Relaxed structures: TiSe

Biaxial strain was applied to TiSe in the (11-20) plane. Positive strain is tensile. The atoms and the rest of the lattice relaxed, so that the only stress is the imposed one.

TiSe (P63/mmc), relaxed in rVV10 (VASP):
{"group": "P6_3/mmc", "cell": {"a": 3.467, "c": 6.862}, "sites": [["Se", "2c", "1/3", "2/3", 0.25], ["Ti", "2a", 0, 0, 0]]}

TiSe (P63/mmc), -2% biaxial strain in the (11-20) plane, relaxed in r2SCAN (our DFT code):
{"group": "Cmcm", "cell": {"a": 3.503, "b": 5.816, "c": 6.612}, "sites": [["Se", "4c", 0, 0.3378, 0.75], ["Ti", "4a", 0, 0, 0]]}

TiSe (P63/mmc), -2% biaxial strain in the (11-20) plane, relaxed in PBEsol (our DFT code):
{"group": "Cmcm", "cell": {"a": 3.427, "b": 5.699, "c": 6.619}, "sites": [["Se", "4c", 0, 0.338, 0.75], ["Ti", "4a", 0, 0, 0]]}

TiSe (P63/mmc), -2% biaxial strain in the (11-20) plane, relaxed in rVV10 (VASP):
{"group": "Cmcm", "cell": {"a": 3.542, "b": 5.885, "c": 6.725}, "sites": [["Se", "4c", 0, 0.338, 0.75], ["Ti", "4a", 0, 0, 0]]}

TiSe (P63/mmc), -2% biaxial strain in the (11-20) plane, relaxed in r2SCAN+rVV10 (VASP):
{"group": "Cmcm", "cell": {"a": 3.487, "b": 5.789, "c": 6.624}, "sites": [["Se", "4c", 0, 0.3379, 0.75], ["Ti", "4a", 0, 0, 0]]}

TiSe (P63/mmc), -2% biaxial strain in the (11-20) plane, relaxed in HSE06 (our DFT code):
{"group": "Cmcm", "cell": {"a": 3.451, "b": 5.717, "c": 6.646}, "sites": [["Se", "4c", 0, 0.3379, 0.75], ["Ti", "4a", 0, 0, 0]]}

TiSe (P63/mmc), -2% biaxial strain in the (11-20) plane, relaxed in HISS (our DFT code) (doubtful: the reference from which the result counts may be unsound):
{"group": "Cmcm", "cell": {"a": 3.46, "b": 5.703, "c": 6.615}, "sites": [["Se", "4c", 0, 0.3383, 0.75], ["Ti", "4a", 0, 0, 0]]}

TiSe (P63/mmc), -2% biaxial strain in the (11-20) plane, relaxed in LDA (CP2K):
{"group": "Cmcm", "cell": {"a": 3.416, "b": 5.678, "c": 6.534}, "sites": [["Se", "4c", 0, 0.3381, 0.75], ["Ti", "4a", 0, 0, 0]]}

TiSe (P63/mmc), -1% biaxial strain in the (11-20) plane, relaxed in r2SCAN (our DFT code):
{"group": "Cmcm", "cell": {"a": 3.464, "b": 5.876, "c": 6.679}, "sites": [["Se", "4c", 0, 0.3354, 0.75], ["Ti", "4a", 0, 0, 0]]}

TiSe (P63/mmc), -1% biaxial strain in the (11-20) plane, relaxed in PBEsol (our DFT code):
{"group": "Cmcm", "cell": {"a": 3.391, "b": 5.757, "c": 6.686}, "sites": [["Se", "4c", 0, 0.3355, 0.75], ["Ti", "4a", 0, 0, 0]]}

TiSe (P63/mmc), -1% biaxial strain in the (11-20) plane, relaxed in rVV10 (VASP):
{"group": "Cmcm", "cell": {"a": 3.503, "b": 5.945, "c": 6.793}, "sites": [["Se", "4c", 0, 0.3355, 0.75], ["Ti", "4a", 0, 0, 0]]}

TiSe (P63/mmc), -1% biaxial strain in the (11-20) plane, relaxed in r2SCAN+rVV10 (VASP):
{"group": "Cmcm", "cell": {"a": 3.448, "b": 5.848, "c": 6.692}, "sites": [["Se", "4c", 0, 0.3355, 0.75], ["Ti", "4a", 0, 0, 0]]}

TiSe (P63/mmc), -1% biaxial strain in the (11-20) plane, relaxed in HSE06 (our DFT code):
{"group": "Cmcm", "cell": {"a": 3.417, "b": 5.775, "c": 6.713}, "sites": [["Se", "4c", 0, 0.3356, 0.75], ["Ti", "4a", 0, 0, 0]]}

TiSe (P63/mmc), -1% biaxial strain in the (11-20) plane, relaxed in HISS (our DFT code) (doubtful: the reference from which the result counts may be unsound):
{"group": "Cmcm", "cell": {"a": 3.424, "b": 5.761, "c": 6.683}, "sites": [["Se", "4c", 0, 0.3358, 0.75], ["Ti", "4a", 0, 0, 0]]}

TiSe (P63/mmc), -1% biaxial strain in the (11-20) plane, relaxed in LDA (CP2K):
{"group": "Cmcm", "cell": {"a": 3.38, "b": 5.736, "c": 6.601}, "sites": [["Se", "4c", 0, 0.3356, 0.75], ["Ti", "4a", 0, 0, 0]]}

TiSe (P63/mmc), +1% biaxial strain in the (11-20) plane, relaxed in r2SCAN (our DFT code):
{"group": "Cmcm", "cell": {"a": 3.394, "b": 5.994, "c": 6.814}, "sites": [["Se", "4c", 0, 0.3316, 0.25], ["Ti", "4a", 0, 0, 0]]}

TiSe (P63/mmc), +1% biaxial strain in the (11-20) plane, relaxed in PBEsol (our DFT code):
{"group": "Cmcm", "cell": {"a": 3.329, "b": 5.874, "c": 6.821}, "sites": [["Se", "4c", 0, 0.3315, 0.25], ["Ti", "4a", 0, 0, 0]]}

TiSe (P63/mmc), +1% biaxial strain in the (11-20) plane, relaxed in rVV10 (VASP):
{"group": "Cmcm", "cell": {"a": 3.435, "b": 6.065, "c": 6.93}, "sites": [["Se", "4c", 0, 0.3315, 0.25], ["Ti", "4a", 0, 0, 0]]}

TiSe (P63/mmc), +1% biaxial strain in the (11-20) plane, relaxed in r2SCAN+rVV10 (VASP):
{"group": "Cmcm", "cell": {"a": 3.378, "b": 5.966, "c": 6.827}, "sites": [["Se", "4c", 0, 0.3315, 0.25], ["Ti", "4a", 0, 0, 0]]}

TiSe (P63/mmc), +1% biaxial strain in the (11-20) plane, relaxed in HSE06 (our DFT code):
{"group": "Cmcm", "cell": {"a": 3.333, "b": 5.892, "c": 6.849}, "sites": [["Se", "4c", 0, 0.3317, 0.25], ["Ti", "4a", 0, 0, 0]]}

TiSe (P63/mmc), +1% biaxial strain in the (11-20) plane, relaxed in HISS (our DFT code) (doubtful: the reference from which the result counts may be unsound):
{"group": "Cmcm", "cell": {"a": 3.319, "b": 5.878, "c": 6.818}, "sites": [["Se", "4c", 0, 0.3319, 0.25], ["Ti", "4a", 0, 0, 0]]}

TiSe (P63/mmc), +1% biaxial strain in the (11-20) plane, relaxed in LDA (CP2K):
{"group": "Cmcm", "cell": {"a": 3.315, "b": 5.852, "c": 6.734}, "sites": [["Se", "4c", 0, 0.3315, 0.25], ["Ti", "4a", 0, 0, 0]]}

TiSe (P63/mmc), +2% biaxial strain in the (11-20) plane, relaxed in r2SCAN (our DFT code):
{"group": "Cmcm", "cell": {"a": 3.368, "b": 6.054, "c": 6.881}, "sites": [["Se", "4c", 0, 0.3302, 0.25], ["Ti", "4a", 0, 0, 0]]}

TiSe (P63/mmc), +2% biaxial strain in the (11-20) plane, relaxed in PBEsol (our DFT code):
{"group": "Cmcm", "cell": {"a": 3.305, "b": 5.932, "c": 6.889}, "sites": [["Se", "4c", 0, 0.3299, 0.25], ["Ti", "4a", 0, 0, 0]]}

TiSe (P63/mmc), +2% biaxial strain in the (11-20) plane, relaxed in rVV10 (VASP):
{"group": "Cmcm", "cell": {"a": 3.409, "b": 6.125, "c": 6.999}, "sites": [["Se", "4c", 0, 0.33, 0.25], ["Ti", "4a", 0, 0, 0]]}

TiSe (P63/mmc), +2% biaxial strain in the (11-20) plane, relaxed in vdW-DF3-opt1 (Quantum ESPRESSO):
{"group": "Cmcm", "cell": {"a": 3.327, "b": 5.974, "c": 6.899}, "sites": [["Se", "4c", 0, 0.3299, 0.25], ["Ti", "4a", 0, 0, 0]]}

TiSe (P63/mmc), +2% biaxial strain in the (11-20) plane, relaxed in r2SCAN+rVV10 (VASP):
{"group": "Cmcm", "cell": {"a": 3.352, "b": 6.025, "c": 6.894}, "sites": [["Se", "4c", 0, 0.3301, 0.25], ["Ti", "4a", 0, 0, 0]]}

TiSe (P63/mmc), +2% biaxial strain in the (11-20) plane, relaxed in HSE06 (our DFT code):
{"group": "Cmcm", "cell": {"a": 3.312, "b": 5.95, "c": 6.917}, "sites": [["Se", "4c", 0, 0.3305, 0.25], ["Ti", "4a", 0, 0, 0]]}

TiSe (P63/mmc), +2% biaxial strain in the (11-20) plane, relaxed in HISS (our DFT code) (doubtful: the reference from which the result counts may be unsound):
{"group": "Cmcm", "cell": {"a": 3.301, "b": 5.936, "c": 6.885}, "sites": [["Se", "4c", 0, 0.3308, 0.25], ["Ti", "4a", 0, 0, 0]]}

TiSe (P63/mmc), +2% biaxial strain in the (11-20) plane, relaxed in LDA (CP2K):
{"group": "Cmcm", "cell": {"a": 3.29, "b": 5.91, "c": 6.801}, "sites": [["Se", "4c", 0, 0.3299, 0.25], ["Ti", "4a", 0, 0, 0]]}

TiSe (P63/mmc), +2% biaxial strain in the (11-20) plane, other dimensions held, relaxed in r2SCAN (our DFT code):
{"group": "Cmcm", "cell": {"a": 3.427, "b": 6.054, "c": 6.881}, "sites": [["Se", "4c", 0, 0.3317, 0.25], ["Ti", "4a", 0, 0, 0]]}

TiSe (P63/mmc), +2% biaxial strain in the (11-20) plane, other dimensions held, relaxed in PBEsol (our DFT code):
{"group": "Cmcm", "cell": {"a": 3.358, "b": 5.932, "c": 6.889}, "sites": [["Se", "4c", 0, 0.3315, 0.25], ["Ti", "4a", 0, 0, 0]]}

TiSe (P63/mmc), +2% biaxial strain in the (11-20) plane, other dimensions held, relaxed in rVV10 (VASP):
{"group": "Cmcm", "cell": {"a": 3.467, "b": 6.125, "c": 6.999}, "sites": [["Se", "4c", 0, 0.3316, 0.25], ["Ti", "4a", 0, 0, 0]]}

TiSe (P63/mmc), +2% biaxial strain in the (11-20) plane, other dimensions held, relaxed in r2SCAN+rVV10 (VASP):
{"group": "Cmcm", "cell": {"a": 3.41, "b": 6.025, "c": 6.894}, "sites": [["Se", "4c", 0, 0.3316, 0.25], ["Ti", "4a", 0, 0, 0]]}

TiSe (P63/mmc), +2% biaxial strain in the (11-20) plane, other dimensions held, relaxed in HSE06 (our DFT code):
{"group": "Cmcm", "cell": {"a": 3.368, "b": 5.95, "c": 6.917}, "sites": [["Se", "4c", 0, 0.3319, 0.25], ["Ti", "4a", 0, 0, 0]]}

TiSe (P63/mmc), +2% biaxial strain in the (11-20) plane, other dimensions held, relaxed in HISS (our DFT code) (doubtful: the reference from which the result counts may be unsound):
{"group": "Cmcm", "cell": {"a": 3.36, "b": 5.936, "c": 6.885}, "sites": [["Se", "4c", 0, 0.3325, 0.25], ["Ti", "4a", 0, 0, 0]]}

TiSe (P63/mmc), +2% biaxial strain in the (11-20) plane, other dimensions held, relaxed in LDA (CP2K):
{"group": "Cmcm", "cell": {"a": 3.345, "b": 5.91, "c": 6.801}, "sites": [["Se", "4c", 0, 0.3315, 0.25], ["Ti", "4a", 0, 0, 0]]}
